Relaxed structures: TbRh3B

One point defect at a time was put into TbRh3B: Rh vacancy; Tb vacancy. The perfect cell has 35 atoms. Its lattice was held, and the atoms relaxed.

TbRh3B (Pm-3m), spin-polarized, relaxed in PBEsol:
{"group": "Pm-3m", "cell": {"a": 4.146}, "sites": [["B", "1b", 0.5, 0.5, 0.5], ["Rh", "3c", 0, 0.5, 0.5], ["Tb", "1a", 0, 0, 0]]}

A neutral Rh vacancy in TbRh3B (Pm-3m), 35-atom cell, spin-polarized, relaxed in PBEsol:
34
Lattice="4.1458 -4.1458 -4.1458 -4.1458 0 -8.2916 8.2916 4.1458 0" pbc="T T T"
Tb -0.024 -4.07 -12.344
B -1.711 -2.064 -10.365
B 1.711 -2.082 -10.364
Rh 4.07 -2.113 -10.387
Rh 2.144 -0.043 -10.375
Rh 6.148 0.043 -10.354
Tb 0.024 -0.076 -8.385
Tb 8.287 0.076 -8.377
Rh 2.126 -2.085 -8.327
Tb 4.143 -0.004 -8.279
Rh 2.073 2.073 -8.292
Rh 6.147 2.105 -8.322
Rh 8.281 2.051 -6.267
B 2.073 -2.073 -6.219
Rh 4.156 -2.051 -6.171
B 6.256 -2.084 -6.196
Rh -2.019 0.018 -6.248
Rh 2.058 -0.004 -6.214
Rh 6.219 0 -6.219
Rh 10.379 0.004 -6.224
B 1.978 2.093 -6.211
Rh 4.097 2.054 -6.173
B 6.182 2.084 -6.242
Tb 8.295 0.004 -4.158
Rh 6.206 2.075 -4.162
Rh 2.019 -2.061 -4.11
Rh 6.29 -2.105 -4.115
Tb 4.15 -0.076 -4.061
Tb 0 0 -4.146
Rh 2.085 2.07 -4.129
Rh 4.194 2.092 -2.118
B 6.314 2.053 -2.081
Rh 8.367 2.113 -2.05
Rh 2.019 -0.018 -2.043

A neutral Tb vacancy in TbRh3B (Pm-3m), 35-atom cell, spin-polarized, relaxed in PBEsol:
{"group": "R-3", "cell": {"a": 15.512, "c": 7.181}, "sites": [["B", "3b", 0, 0, 0.5], ["B", "18f", 0.0472, 0.2366, 0.1661], ["Rh", "9e", 0, 0.5, 0], ["Rh", "18f", 0.0238, 0.6195, 0.3328], ["Rh", "18f", 0.024, 0.1187, 0.3329], ["Rh", "18f", 0.0714, 0.8571, 0.0002], ["Tb", "18f", 0.0483, 0.2374, 0.6666]]}
